Relaxed structures: C8H4Cr2O8P2

In C8H4Cr2O8P2, every O atom was replaced by S, Se or Te. Each began in the structure of C8H4Cr2O8P2, and the atoms and the lattice relaxed within its symmetry.

C8H4Cr2O8P2 (Cmce), relaxed in r2SCAN+rVV10 (our DFT code):
{"group": "Cmce", "cell": {"a": 12.11, "b": 11.297, "c": 9.524}, "sites": [["C", "16g", 0.1222, 0.0736, 0.1767], ["C", "16g", 0.2324, 0.0999, 0.9372], ["Cr", "8d", 0.1208, 0, 0], ["H", "8f", 0, 0.1705, 0.7722], ["H", "8f", 0, 0.2434, 0.4749], ["O", "16g", 0.1267, 0.1165, 0.2858], ["O", "16g", 0.1966, 0.1583, 0.6027], ["P", "8f", 0, 0.1424, 0.9162]]}

C8H4Cr2O8P2 (Cmce), relaxed in rVV10 (our DFT code):
{"group": "Cmce", "cell": {"a": 12.188, "b": 11.427, "c": 9.626}, "sites": [["C", "16g", 0.1227, 0.0747, 0.1763], ["C", "16g", 0.2347, 0.1, 0.937], ["Cr", "8d", 0.1221, 0, 0], ["H", "8f", 0, 0.1692, 0.7709], ["H", "8f", 0, 0.2437, 0.4717], ["O", "16g", 0.1262, 0.1184, 0.2849], ["O", "16g", 0.1938, 0.1581, 0.6025], ["P", "8f", 0, 0.1422, 0.9146]]}

C8H4Cr2O8P2 (Cmce), relaxed in LDA+U (SIESTA):
{"group": "Cmce", "cell": {"a": 11.5, "b": 10.856, "c": 9.254}, "sites": [["C", "16g", 0.1241, 0.0762, 0.1795], ["C", "16g", 0.2393, 0.1033, 0.9359], ["Cr", "8d", 0.1239, 0, 0], ["H", "8f", 0, 0.1736, 0.7599], ["H", "8f", 0, 0.2308, 0.4716], ["O", "16g", 0.1276, 0.1215, 0.2941], ["O", "16g", 0.1852, 0.1663, 0.6064], ["P", "8f", 0, 0.1472, 0.9119]]}

C8H4Cr2S8P2 (Cmce), relaxed in rVV10 (our DFT code):
{"group": "Cmce", "cell": {"a": 13.918, "b": 12.517, "c": 10.985}, "sites": [["C", "16g", 0.113, 0.0708, 0.1528], ["C", "16g", 0.211, 0.0841, 0.9445], ["Cr", "8d", 0.1096, 0, 0], ["H", "8f", 0, 0.1545, 0.7975], ["H", "8f", 0, 0.2343, 0.9733], ["P", "8f", 0, 0.1293, 0.9237], ["S", "16g", 0.1269, 0.1263, 0.2786], ["S", "16g", 0.1981, 0.1459, 0.599]]}

C8H4Cr2Se8P2 (Cmce), relaxed in rVV10 (our DFT code):
{"group": "Cmce", "cell": {"a": 14.494, "b": 12.776, "c": 11.456}, "sites": [["C", "16g", 0.1097, 0.0682, 0.1469], ["C", "16g", 0.204, 0.0806, 0.9468], ["Cr", "8d", 0.1061, 0, 0], ["H", "8f", 0, 0.1565, 0.8106], ["H", "8f", 0, 0.2297, 0.9821], ["P", "8f", 0, 0.1284, 0.9307], ["Se", "16g", 0.1282, 0.1265, 0.2791], ["Se", "16g", 0.1994, 0.1454, 0.5995]]}

C8H4Cr2Se8P2 (Cmce), relaxed in LDA+U (SIESTA):
{"group": "Cmce", "cell": {"a": 14.065, "b": 11.769, "c": 11.048}, "sites": [["C", "16g", 0.1081, 0.0684, 0.151], ["C", "16g", 0.2043, 0.0825, 0.9461], ["Cr", "8d", 0.1042, 0, 0], ["H", "8f", 0, 0.1716, 0.8068], ["H", "8f", 0, 0.2496, 0.9885], ["P", "8f", 0, 0.1386, 0.9327], ["Se", "16g", 0.1292, 0.1246, 0.2915], ["Se", "16g", 0.1954, 0.15, 0.6047]]}

C8H4Cr2Te8P2 (Cmce), relaxed in rVV10 (our DFT code):
{"group": "Cmce", "cell": {"a": 18.158, "b": 9.378, "c": 11.972}, "sites": [["C", "16g", 0.0997, 0.0136, 0.1644], ["C", "16g", 0.1532, 0.0746, 0.1054], ["Cr", "8d", 0.0841, 0, 0], ["H", "8f", 0, 0.2018, 0.5146], ["H", "8f", 0, 0.2285, 0.841], ["P", "8f", 0, 0.1699, 0.9504], ["Te", "16g", 0.0809, 0.0312, 0.6686], ["Te", "16g", 0.2461, 0.1784, 0.3702]]}
